Relaxed structures: Si2N2O

Films of Si2N2O with (110) faces were cut to different thicknesses. Each has the bulk's composition, and bare surfaces. The in-plane lattice was held at the bulk's, and all atoms relaxed.

The (110) surface of Si2N2O (Cmc21), 4.7 Å film, relaxed in PBEsol (VASP):
10
Lattice="4.8677 0 0 0 5.2497 0 0 0 16.2163" pbc="T T F"
N 4.288 1.182 6.559
Si 0.938 1.556 6.97
O 1.485 3.069 6.977
N 1.892 0.382 7.724
Si 3.602 0.563 7.946
Si 1.168 4.13 8.271
N 4.326 4.311 8.493
O 3.918 1.624 9.24
Si 3.372 3.138 9.246
N 1.854 3.511 9.657
